Crystal record: NaCu4O4 (P-3m1)

This crystal was built from NaCu4S4 (P-3m1) by replacing S by O.

VASP relaxed the cell in PBE, with PBE PAW potentials (O, Na_pv, Cu), a 520 eV cutoff, Gaussian smearing of 0.1 eV. That geometry also served for SCAN (GPAW). A copy was also relaxed with the machine-learned potential MACE-MPA-0.

Computing times, on virtual CPUs of a shared server
Method | k-points | One run
PBE (VASP) | 10×10×3 | not given
SCAN (GPAW) | 10×10×3 | 4.8 min on 6 CPUs
MACE-MPA-0 | n/a | under 1 s on 1 CPU
One run is the wall time to compute the 9-atom cell from scratch, at fixed geometry with those k-points, plus any analysis of its bands, orbitals and charges, which differs between methods.

The cell's proportions changed by 27% as it relaxed. A machine-learned potential finds that this structure, once disturbed, distorts and gains at least 50 meV per atom. The density of states is a broadened average over interpolated bands, and can be 20% or more from the value at the Fermi level itself. The orbitals' densities at the program's own Fermi level add up to more than the PBE density of states. Two such values in three are over 10% too low, and some by half.

{"space_group": "P-3m1 (No. 164)", "abc_angstrom": [3.231, 3.231, 13.079], "angles": [90, 90, 120], "sites": [["Na", "1b", 0, 0, 0.5], ["O", "2c", 0, 0, 0.1416], ["O", "2d", 0.3333, 0.6667, 0.3726], ["Cu", "2d", 0.3333, 0.6667, 0.141], ["Cu", "2d", 0.6667, 0.3333, 0.3288]]}

Method | Formation energy (eV/atom) | Volume per atom (Å³) | Density of states within 0.4 eV of E_F (states/eV per atom)
PBE | −0.546 | 13.14 | 0.71
MACE-MPA-0 | −0.659 | 12.49 | n/a
SCAN | n/a | n/a | 0.63

It has no band gap in PBE, and the states at the Fermi level are mainly Cu d and O p. Local-orbital PBEsol in the program SIESTA has no result, as its relaxation didn't settle in 14 steps.

At 0 K, MACE-MPA-0 finds a vibration that is very soft or unstable.